WHf3O8 (C222)

WHf3O8 was modelled from WTi3O8 (C222; itself made from TiO2 by substitution) by replacing Ti by Hf.

Structure relaxed by PBEsol in the program VASP. Relaxed separately: the machine-learned potential MACE-MPA-0.

Computing times, on virtual CPUs of a shared server
Method | k-points | One run
PBEsol (VASP) | 7×7×6 | 1.7 min on 4 CPUs
r2SCAN (VASP) | 7×7×6 | 2.6 min on 6 CPUs
MACE-MPA-0 | n/a | under 1 s on 1 CPU
One run is the wall time to compute the 12-atom cell from scratch, at fixed geometry with those k-points, plus any analysis of its bands, orbitals and charges, which differs between methods.

Orthorhombic, C222 (No. 21), with a = 5.635 Å, b = 10.160 Å, c = 5.632 Å
O 4h (0, 0.2020, 1/2), 8l (0.248, 0.0407, 0.746), 4g (0, 0.2948, 0)
Hf 4k (1/4, 1/4, 0.749), 2b (0, 1/2, 0)
W 2d (0, 0, 1/2)

Method | Formation energy (eV/atom) | Volume per atom (Å³) | Bulk modulus (GPa)
PBEsol | −3.061 | 13.43 | n/a
MACE-MPA-0 | n/a | 14.21 | 159

It has no band gap in PBEsol, and the states at the Fermi level are mainly W d.

At 0 K, MACE-MPA-0 finds no imaginary vibration at the zone centre.